Monoclinic Ni6Ga2Zn from first principles

This crystal was derived from Fe6Ga2Al (C2/m) by replacing Fe by Ni, then replacing Al by Zn.

Method
r2SCAN: meta-GGA DFT (our DFT code), gave the structure
HSE06: hybrid DFT (our DFT code), at the r2SCAN geometry
PBEsol: plane-wave DFT (our DFT code), relaxed for itself
PET-OMat-S: machine-learned potential, relaxed for itself

Computing times, on virtual CPUs of a shared Intel Xeon server
Method | k-points | One run
r2SCAN (our DFT code) | 8×8×8 | 3.7 min on 1 CPU
r2SCAN (VASP) | 8×8×8 | not given
PBEsol (our DFT code) | 8×8×8 | 2.5 min on 1 CPU
r2SCAN+rVV10 (our DFT code) | 8×8×8 | 3 min on 1 CPU
HSE06 (our DFT code) | 8×8×8 | 2.4 min on 8 CPUs
HSEsol (our DFT code) | 8×8×8 | 2.2 min on 8 CPUs
PET-OMat-S | n/a | under 1 s on 1 CPU
One run is the wall time to compute the 9-atom cell from scratch, at fixed geometry with those k-points, plus any analysis of its bands, orbitals and charges, which differs between methods.

A machine-learned potential finds that this structure, once disturbed, distorts and gains at least 32 meV per atom. The properties listed below are for a state with no moment on Ni. HSE06 tends to make a metal's bands too wide and its moments too large, so a GGA is often nearer to measurement. The density of states is a broadened average over interpolated bands, and can be 20% or more from the value at the Fermi level itself.

Structure
The crystal is monoclinic (C2/m). Its primitive cell in extended XYZ format, in Å:
9
Lattice="2.1865 -6.3042 -0.0057 2.1865 6.3042 -0.0057 -1.9634 0 3.7288" pbc="T T T"
Zn -0.982 0 1.864
Ni 1.136 0 0.607
Ni 1.274 0 3.11
Ni 2.262 -2.085 1.234
Ni 0.147 2.085 2.484
Ni 0.147 -2.085 2.484
Ni 2.262 2.085 1.234
Ga 2.187 -4.209 -0.006
Ga 2.187 4.209 -0.006

Properties
Property | r2SCAN | HSE06 | PBEsol | PET-OMat-S
Formation energy (eV/atom) | −0.174 | n/a | −0.226 | −0.205
Volume per atom (Å³) | 11.41 | n/a | 11.33 | 11.81
Density of states at E_F (states/eV per atom) | 0.86 | 0.45 | 0.89 | n/a
Highest phonon at Γ (cm⁻¹) | n/a | n/a | 263 | 252

It has no band gap in r2SCAN, and the states at the Fermi level are mainly Ni d. It has none in HSE06 or HSEsol either.

Stability
At 0 K, PBEsol finds it unstable, with imaginary vibration at the zone centre (down to 79i cm⁻¹).